Trigonal Sn4SSeTe2 from first principles

Sn4SSeTe2 was built from Pb4SSeTe2 (R3m; itself made from PbS by substitution) by replacing Pb by Sn.

How was it computed?
Structure relaxed by r2SCAN in our DFT code. Also run on that structure: the hybrid HSE06 (VASP). Relaxed separately: PBEsol (our DFT code) and r2SCAN+rVV10+SOC (our DFT code).

Computing times, on virtual CPUs of a shared AMD EPYC server
Method | k-points | One run
r2SCAN (our DFT code) | 7×7×7 | 96 s on 1 CPU
PBEsol (our DFT code) | 7×7×7 | 62 s on 1 CPU
HLE17 (VASP) | 7×7×7 | not given
r2SCAN+rVV10+SOC (our DFT code) | 7×7×7 | 1.8 min on 2 CPUs
HSE06 (VASP) | 4×4×4 | not given
HSE03 (our DFT code) | 4×4×4 | 78 s on 2 CPUs
One run is the wall time to compute the 8-atom cell from scratch, at fixed geometry with those k-points, plus any analysis of its bands, orbitals and charges, which differs between methods. Semilocal runs correct the energies, forces and stresses of HSE03 (our DFT code) for a coarse k-mesh, and a single run's time leaves them out.

The formation energy's elemental references include the S8 molecule.

What does the calculation predict?
Property | r2SCAN | HSE06 | PBEsol | r2SCAN+rVV10+SOC
Band gap (eV) | 0.30 | 0.39 | 0.00 | n/a
Formation energy (eV/atom) | −0.325 | n/a | −0.364 | −0.348
Volume per atom (Å³) | 29.51 | n/a | 27.83 | 28.66
Harmonic-mean electron mass (m_e) | 0.185 | n/a | n/a | n/a
Highest TO phonon at Γ (cm⁻¹) | 194 | n/a | 189 | n/a

In r2SCAN the gap is nearly direct; the conduction edge is mainly Sn p. BLYP in the program VASP disagrees on the volume per atom, giving 34.22 Å³. HLE17 in the program VASP disagrees on the band gap, giving 0.68 eV.

What is known of its stability?
The polar vibrations of monochalcogenides of Ge, Sn or Pb are sensitive to the pseudopotential, the basis and, with a narrow gap or none, the k-mesh. Under one functional, two programs can differ on them by tens of cm⁻¹, and even on whether the cell is stable, so a difference between methods needn't come from the functional. At 0 K, r2SCAN finds no imaginary vibration at the zone centre, though PBEsol finds a vibration that is very soft or unstable.

Where are the atoms?
The crystal is trigonal (R3m). Its primitive cell in extended XYZ format, in Å:
8
Lattice="2.1664 3.7523 0 -2.1664 3.7523 0 0 -2.5015 14.5221" pbc="T T T"
S 0 2.502 1.529
Se 0 2.502 12.727
Te 0 5.003 9.088
Te 0 0 5.165
Sn 0 0 0.23
Sn 0 0 11.276
Sn 0 2.502 7.369
Sn 0 5.003 3.441